Relaxed structures: CaMg5Y4

Films of CaMg5Y4 were cut with (110) or (101) faces. Each has the bulk's composition, and bare surfaces. Indices refer to the conventional cell of the ordered crystal (P4/mmm). The in-plane lattice was held at the bulk's, and all atoms relaxed.

CaMg5Y4 (P4/mmm), relaxed in r2SCAN+D3(BJ):
{"group": "P4/mmm", "cell": {"a": 3.809, "c": 19.167}, "sites": [["Ca", "1a", 0, 0, 0], ["Mg", "1d", 0.5, 0.5, 0.5], ["Mg", "2h", 0.5, 0.5, 0.1079], ["Mg", "2h", 0.5, 0.5, 0.3042], ["Y", "2g", 0, 0, 0.2068], ["Y", "2g", 0, 0, 0.4016]]}

The (110) surface of CaMg5Y4 (P4/mmm), 10.7 Å film, relaxed in r2SCAN:
40
Lattice="19.3035 0 0 0 5.4251 0 0 0 21.0246" pbc="T T F"
Mg 9.652 0 6.288
Ca 0 2.713 6.278
Mg 5.854 0 6.367
Mg 13.449 0 6.367
Mg 2.162 0 6.496
Mg 17.141 0 6.496
Y 7.778 2.713 6.649
Y 11.525 2.713 6.649
Y 4.038 2.713 6.716
Y 15.266 2.713 6.716
Y 7.776 0 9.015
Y 11.528 0 9.015
Ca 0 0 9.061
Y 3.997 0 9.137
Y 15.306 0 9.137
Mg 2.002 2.713 9.154
Mg 17.302 2.713 9.154
Mg 5.951 2.713 9.312
Mg 9.652 2.713 9.324
Mg 13.353 2.713 9.312
Mg 5.951 0 11.713
Mg 9.652 0 11.7
Mg 13.353 0 11.713
Mg 2.002 0 11.871
Mg 17.302 0 11.871
Y 3.997 2.713 11.887
Y 15.306 2.713 11.887
Ca 0 2.713 11.964
Y 7.776 2.713 12.009
Y 11.528 2.713 12.009
Y 4.038 0 14.309
Y 15.266 0 14.309
Y 7.778 0 14.376
Y 11.525 0 14.376
Mg 2.162 2.713 14.529
Mg 17.141 2.713 14.529
Ca 0 0 14.747
Mg 5.854 2.713 14.657
Mg 9.652 2.713 14.736
Mg 13.449 2.713 14.657

The (110) surface of CaMg5Y4 (P4/mmm), 10.7 Å film, relaxed in PBEsol:
40
Lattice="19.037 0 0 0 5.3504 0 0 0 21.0246" pbc="T T F"
Mg 9.518 0 6.294
Mg 5.784 0 6.368
Mg 13.253 0 6.368
Ca 0 2.675 6.357
Mg 2.138 0 6.506
Mg 16.899 0 6.506
Y 7.672 2.675 6.739
Y 11.365 2.675 6.739
Y 3.993 2.675 6.787
Y 15.044 2.675 6.787
Y 7.67 0 8.999
Y 11.367 0 8.999
Ca 0 0 9.057
Y 3.953 0 9.119
Y 15.084 0 9.119
Mg 1.988 2.675 9.206
Mg 17.049 2.675 9.206
Mg 5.87 2.675 9.356
Mg 9.518 2.675 9.368
Mg 13.167 2.675 9.356
Mg 5.87 0 11.669
Mg 9.518 0 11.657
Mg 13.167 0 11.669
Mg 1.988 0 11.819
Mg 17.049 0 11.819
Y 3.953 2.675 11.906
Y 15.084 2.675 11.906
Ca 0 2.675 11.968
Y 7.67 2.675 12.026
Y 11.367 2.675 12.026
Y 3.993 0 14.238
Y 15.044 0 14.238
Y 7.672 0 14.286
Y 11.365 0 14.286
Mg 2.138 2.675 14.518
Mg 16.899 2.675 14.518
Ca 0 0 14.668
Mg 5.784 2.675 14.657
Mg 9.518 2.675 14.73
Mg 13.253 2.675 14.657

The (101) surface of CaMg5Y4 (P4/mmm), 11.1 Å film, relaxed in r2SCAN:
30
Lattice="19.681 0 0 0 3.8361 0 0 0 23.4074" pbc="T T F"
Mg 2.083 1.918 6.51
Y 11.404 0 6.679
Mg 5.363 1.918 7.232
Y 14.994 0 7.328
Ca 18.973 0 7.681
Mg 8.891 1.918 7.831
Y 3.182 0 8.844
Mg 12.857 1.918 8.837
Mg 16.622 1.918 9.363
Y 6.792 0 9.554
Y 10.536 0 10.116
Mg 0.825 1.918 10.12
Y 14.379 0 10.951
Mg 4.625 1.918 11.139
Ca 18.187 0 11.704
Mg 8.346 1.918 11.704
Mg 12.067 1.918 12.269
Y 2.313 0 12.456
Y 6.156 0 13.291
Mg 15.867 1.918 13.287
Y 9.9 0 13.853
Mg 0.07 1.918 14.044
Y 13.51 0 14.563
Mg 3.836 1.918 14.571
Mg 7.801 1.918 15.577
Ca 17.4 0 15.726
Y 1.698 0 16.08
Mg 11.329 1.918 16.175
Y 5.288 0 16.729
Mg 14.609 1.918 16.897

The (101) surface of CaMg5Y4 (P4/mmm), 11.1 Å film, relaxed in PBEsol:
30
Lattice="19.4093 0 0 0 3.7833 0 0 0 23.4074" pbc="T T F"
Mg 2.06 1.892 6.593
Y 11.261 0 6.76
Mg 5.313 1.892 7.282
Y 14.774 0 7.404
Ca 18.702 0 7.724
Mg 8.749 1.892 7.857
Y 3.164 0 8.906
Mg 12.677 1.892 8.896
Mg 16.391 1.892 9.409
Y 6.703 0 9.595
Y 10.368 0 10.118
Mg 0.813 1.892 10.124
Y 14.184 0 10.977
Mg 4.58 1.892 11.16
Ca 17.935 0 11.704
Mg 8.231 1.892 11.704
Mg 11.882 1.892 12.248
Y 2.277 0 12.431
Y 6.094 0 13.289
Mg 15.648 1.892 13.283
Y 9.759 0 13.812
Mg 0.07 1.892 13.998
Y 13.297 0 14.501
Mg 3.785 1.892 14.512
Mg 7.713 1.892 15.551
Ca 17.169 0 15.684
Y 1.688 0 16.003
Mg 11.148 1.892 16.126
Y 5.201 0 16.647
Mg 14.402 1.892 16.814

The (101) surface of CaMg5Y4 (P4/mmm), 11.1 Å film, relaxed in r2SCAN+D3(BJ):
30
Lattice="19.5406 0 0 0 3.8091 0 0 0 23.4074" pbc="T T F"
Mg 2.085 1.905 6.504
Y 11.325 0 6.684
Mg 5.34 1.905 7.234
Y 14.905 0 7.332
Ca 18.846 0 7.679
Mg 8.818 1.905 7.836
Mg 12.775 1.905 8.848
Y 3.157 0 8.851
Mg 16.523 1.905 9.371
Y 6.739 0 9.567
Y 10.461 0 10.118
Mg 0.808 1.905 10.121
Y 14.293 0 10.955
Mg 4.583 1.905 11.147
Ca 18.057 0 11.704
Mg 8.286 1.905 11.704
Mg 11.99 1.905 12.26
Y 2.28 0 12.452
Y 6.112 0 13.289
Mg 15.765 1.905 13.286
Y 9.834 0 13.841
Mg 0.05 1.905 14.036
Y 13.416 0 14.557
Mg 3.798 1.905 14.559
Mg 7.755 1.905 15.571
Ca 17.268 0 15.728
Y 1.668 0 16.076
Mg 11.233 1.905 16.173
Y 5.248 0 16.724
Mg 14.488 1.905 16.904
